Crystal record: HfTa2C3 (Pmmn)

HfTa2C3 was derived from ZrTa2C3 (Pmmn; itself made from TaC by substitution) by replacing Zr by Hf.

Structure relaxed by r2SCAN in the program VASP. Relaxed separately: PBE (VASP) and the machine-learned potential SevenNet-l3i5.

Computing times, on virtual CPUs of a shared server
Method | k-points | One run
r2SCAN (VASP) | 10×7×4 | not given
r2SCAN (GPAW) | 10×7×4 | 6.1 min on 8 CPUs
PBE (VASP) | 10×7×4 | not given
r2SCAN+rVV10 (VASP) | 10×7×4 | not given
SevenNet-l3i5 | n/a | under 1 s on 1 CPU
One run is the wall time to compute the 12-atom cell from scratch, at fixed geometry with those k-points, plus any analysis of its bands, orbitals and charges, which differs between methods.

The density of states is a broadened average over interpolated bands, and can be 20% or more from the value at the Fermi level itself. The formation energy's elemental references include diamond-cubic C.

The crystal is orthorhombic, Pmmn (No. 59, origin choice 1), with a = 3.194 Å, b = 4.527 Å, c = 9.570 Å. Its sites are C 2b (1/2, 0, 0.244), 2b (0, 1/2, 0.083), 2b (0, 1/2, 0.411); Hf 2a (0, 0, 0.415); Ta 2a (0, 0, 0.755), 2a (0, 0, 0.079).

Property | Method and value
Formation energy (eV/atom) | r2SCAN gives −0.898, PBE gives −0.788, SevenNet-l3i5 gives −0.789
Volume per atom (Å³) | r2SCAN gives 11.53, PBE gives 11.62, SevenNet-l3i5 gives 11.66
Bulk modulus (GPa) | SevenNet-l3i5 gives 295
Density of states within 0.4 eV of E_F (states/eV per atom) | r2SCAN gives 0.25, PBE gives 0.27

It has no band gap in r2SCAN.

At 0 K, SevenNet-l3i5 finds no imaginary vibration in a supercell of 48 atoms.